Relaxed structures: Mn3Pb

In Mn3Pb, every Mn atom was replaced by Fe, Ni or Re. Each began in the structure of Mn3Pb, and the atoms and the lattice relaxed within its symmetry.

Fe3Pb (P4mm), spin-polarized, not the ground state, relaxed in PBEsol (VASP) (doubtful: it relaxed to a cell whose proportions differ from the given one's by over 8%):
{"group": "P4mm", "cell": {"a": 3.796, "c": 7.805}, "sites": [["Fe", "1b", 0.5, 0.5, 0.0249], ["Fe", "1b", 0.5, 0.5, 0.5253], ["Fe", "2c", 0, 0.5, 0.2421], ["Fe", "2c", 0, 0.5, 0.742], ["Pb", "1a", 0, 0, 0.4908], ["Pb", "1a", 0, 0, 0.9909]]}

Re3Pb (P4mm), unstable to distortion according to a learned potential, relaxed in PBEsol (VASP):
{"group": "P4mm", "cell": {"a": 4.098, "c": 4.177}, "sites": [["Pb", "1a", 0, 0, 0.0601], ["Re", "1b", 0.5, 0.5, 0.8767], ["Re", "2c", 0, 0.5, 0.5316]]}

Re3Pb (P4mm), held on the lattice of Mn3Pb, relaxed in r2SCAN (VASP):
{"group": "P4mm", "cell": {"a": 4.13, "c": 4.199}, "sites": [["Pb", "1a", 0, 0, 0.0642], ["Re", "1b", 0.5, 0.5, 0.8689], ["Re", "2c", 0, 0.5, 0.5335]]}

Re3Pb (P4mm), held on the lattice of Mn3Pb, relaxed in PBEsol (VASP):
{"group": "P4mm", "cell": {"a": 3.885, "c": 3.906}, "sites": [["Pb", "1a", 0, 0, 0.0304], ["Re", "1b", 0.5, 0.5, 0.9318], ["Re", "2c", 0, 0.5, 0.5189]]}
